Relaxed structures: Fe16Co4Ni11Pt

A second Pt atom was put on Ni sites at different distances from the first, in Pt-doped Fe4CoNi3. All runs used one cell of 32 atoms, in which the atoms and the lattice relaxed.

Fe16Co4Ni11Pt (Fmmm), spin-polarized, relaxed in r2SCAN:
{"group": "Fmmm", "cell": {"a": 10.352, "b": 10.403, "c": 13.595}, "sites": [["Co", "8d", 0.25, 0, 0.25], ["Co", "8h", 0, 0.247, 0], ["Fe", "32p", 0.1225, 0.1231, 0.1252], ["Fe", "32p", 0.1298, 0.1291, 0.3724], ["Ni", "4a", 0, 0, 0], ["Ni", "8c", 0, 0.25, 0.25], ["Ni", "8e", 0.25, 0.25, 0], ["Ni", "8f", 0.25, 0.25, 0.25], ["Ni", "8g", 0.247, 0, 0], ["Ni", "8i", 0, 0, 0.2539], ["Pt", "4b", 0, 0, 0.5]]}

Fe16Co4Ni11Pt (Fmmm), spin-polarized, relaxed in PBEsol:
{"group": "Fmmm", "cell": {"a": 9.997, "b": 10.001, "c": 14.026}, "sites": [["Co", "8d", 0.25, 0, 0.25], ["Co", "8h", 0, 0.2452, 0], ["Fe", "32p", 0.1241, 0.1242, 0.1254], ["Fe", "32p", 0.128, 0.1276, 0.3724], ["Ni", "4a", 0, 0, 0], ["Ni", "8c", 0, 0.25, 0.25], ["Ni", "8e", 0.25, 0.25, 0], ["Ni", "8f", 0.25, 0.25, 0.25], ["Ni", "8g", 0.2457, 0, 0], ["Ni", "8i", 0, 0, 0.2504], ["Pt", "4b", 0, 0, 0.5]]}

Fe8Co2Ni5Pt (Fmm2), close pair, spin-polarized, relaxed in r2SCAN:
{"group": "Fmm2", "cell": {"a": 10.436, "b": 13.671, "c": 10.426}, "sites": [["Co", "8c", 0, 0.2445, 0.4997], ["Co", "8d", 0.2469, 0, 0.75], ["Fe", "16e", 0.1213, 0.1261, 0.8758], ["Fe", "16e", 0.126, 0.129, 0.1176], ["Fe", "16e", 0.1281, 0.1273, 0.6322], ["Fe", "16e", 0.1329, 0.1283, 0.3744], ["Ni", "4a", 0, 0, 0.7537], ["Ni", "4a", 0, 0, 0.9965], ["Ni", "8b", 0.25, 0.25, 0.2504], ["Ni", "8b", 0.25, 0.25, 0.4995], ["Ni", "8c", 0, 0.2467, 0.2504], ["Ni", "8d", 0.2472, 0, 0.0002], ["Pt", "4a", 0, 0, 0.2445], ["Pt", "4a", 0, 0, 0.5048]]}

Fe8Co2Ni5Pt (Fmm2), close pair, spin-polarized, relaxed in PBEsol:
{"group": "Fmm2", "cell": {"a": 10.056, "b": 14.081, "c": 10.074}, "sites": [["Co", "8c", 0, 0.2489, 0.0005], ["Co", "8d", 0.2451, 0, 0.7503], ["Fe", "16e", 0.1233, 0.1258, 0.6248], ["Fe", "16e", 0.1265, 0.1287, 0.3791], ["Fe", "16e", 0.127, 0.1282, 0.8711], ["Fe", "16e", 0.13, 0.1286, 0.1249], ["Ni", "4a", 0, 0, 0.5047], ["Ni", "4a", 0, 0, 0.745], ["Ni", "8b", 0.25, 0.25, 0.0005], ["Ni", "8b", 0.25, 0.25, 0.2494], ["Ni", "8c", 0, 0.2493, 0.2496], ["Ni", "8d", 0.2455, 0, 0.4997], ["Pt", "4a", 0, 0, 0.256], ["Pt", "4a", 0, 0, 0.9941]]}

Fe8Co2Ni5Pt (I-42m), middle pair, spin-polarized, relaxed in r2SCAN:
{"group": "I-42m", "cell": {"a": 7.375, "c": 13.677}, "sites": [["Co", "8i", 0.247, 0.247, 0.1257], ["Fe", "8f", 0, 0.2416, 0], ["Fe", "8g", 0, 0.269, 0.5], ["Fe", "16j", 0.0007, 0.2534, 0.2475], ["Ni", "4e", 0, 0, 0.1282], ["Ni", "8h", 0, 0.5, 0.126], ["Ni", "8i", 0.2475, 0.2475, 0.875], ["Pt", "4e", 0, 0, 0.3791]]}

Fe8Co2Ni5Pt (I-42m), middle pair, spin-polarized, relaxed in PBEsol:
{"group": "I-42m", "cell": {"a": 7.113, "c": 14.088}, "sites": [["Co", "8i", 0.2455, 0.2455, 0.1248], ["Fe", "8f", 0, 0.2463, 0], ["Fe", "8g", 0, 0.2624, 0.5], ["Fe", "16j", 0.0005, 0.2537, 0.2476], ["Ni", "4e", 0, 0, 0.1254], ["Ni", "8h", 0, 0.5, 0.1252], ["Ni", "8i", 0.246, 0.246, 0.8751], ["Pt", "4e", 0, 0, 0.3758]]}

Fe8Co2Ni5Pt (C2/m), far pair, spin-polarized, relaxed in r2SCAN:
{"group": "C2/m", "cell": {"a": 10.426, "b": 10.412, "c": 8.607, "beta": 127.24}, "sites": [["Co", "4f", 0.25, 0.25, 0.5], ["Co", "4i", 0.248, 0.5, 0.9898], ["Fe", "8j", 0.0018, 0.3651, 0.2516], ["Fe", "8j", 0.0018, 0.1204, 0.7516], ["Fe", "8j", 0.2417, 0.1264, 0.746], ["Fe", "8j", 0.2421, 0.1278, 0.2464], ["Ni", "2a", 0, 0, 0], ["Ni", "2c", 0, 0, 0.5], ["Ni", "4e", 0.25, 0.25, 0], ["Ni", "4g", 0, 0.2473, 0], ["Ni", "4h", 0, 0.2471, 0.5], ["Ni", "4i", 0.2497, 0, 0.5052], ["Pt", "2b", 0, 0.5, 0], ["Pt", "2d", 0, 0.5, 0.5]]}

Fe8Co2Ni5Pt (C2/m), far pair, spin-polarized, relaxed in PBEsol:
{"group": "C2/m", "cell": {"a": 10.052, "b": 10.055, "c": 8.66, "beta": 125.44}, "sites": [["Co", "4f", 0.25, 0.25, 0.5], ["Co", "4i", 0.2461, 0.5, 0.0014], ["Fe", "8j", 0.0004, 0.3772, 0.7503], ["Fe", "8j", 0.0007, 0.1319, 0.2507], ["Fe", "8j", 0.2444, 0.3732, 0.7458], ["Fe", "8j", 0.2446, 0.3731, 0.2462], ["Ni", "2b", 0, 0.5, 0], ["Ni", "2d", 0, 0.5, 0.5], ["Ni", "4e", 0.25, 0.25, 0], ["Ni", "4g", 0, 0.2541, 0], ["Ni", "4h", 0, 0.2542, 0.5], ["Ni", "4i", 0.2461, 0.5, 0.5007], ["Pt", "2a", 0, 0, 0], ["Pt", "2c", 0, 0, 0.5]]}

Fe4CoNi3 (I4/mmm), spin-polarized, relaxed in r2SCAN:
{"group": "I4/mmm", "cell": {"a": 5.16, "c": 6.757}, "sites": [["Co", "2a", 0, 0, 0], ["Fe", "8f", 0.25, 0.25, 0.25], ["Ni", "2b", 0, 0, 0.5], ["Ni", "4c", 0, 0.5, 0]]}
